Relaxed structures: Au

One point defect at a time was put into pure Au: Au vacancy; C interstitial; H interstitial. The perfect cell has 27 atoms. Its lattice was held, and the atoms relaxed.

A neutral Au vacancy in Au (Fm-3m), 27-atom cell, relaxed in PBE (SIESTA):
{"group": "Fm-3m", "cell": {"a": 12.53}, "sites": [["Au", "24e", 0, 0, 0.3327], ["Au", "32f", 0.1668, 0.1668, 0.3332], ["Au", "48h", 0, 0.1639, 0.1639]]}

A neutral C interstitial in Au (Fm-3m), 27-atom cell, relaxed in PBE (SIESTA):
{"group": "Fm-3m", "cell": {"a": 12.53}, "sites": [["Au", "4a", 0, 0, 0], ["Au", "24e", 0, 0, 0.3259], ["Au", "32f", 0.1673, 0.1673, 0.3327], ["Au", "48h", 0, 0.1664, 0.1664], ["C", "4b", 0, 0, 0.5]]}

A neutral H interstitial in Au (Fm-3m), 27-atom cell, relaxed in PBE (SIESTA):
{"group": "F-43m", "cell": {"a": 12.53}, "sites": [["Au", "4c", 0.25, 0.25, 0.25], ["Au", "16e", 0.0835, 0.0835, 0.5835], ["Au", "16e", 0.0872, 0.0872, 0.9128], ["Au", "24g", 0.0831, 0.25, 0.75], ["Au", "48h", 0.0834, 0.0834, 0.2502], ["H", "4a", 0, 0, 0]]}
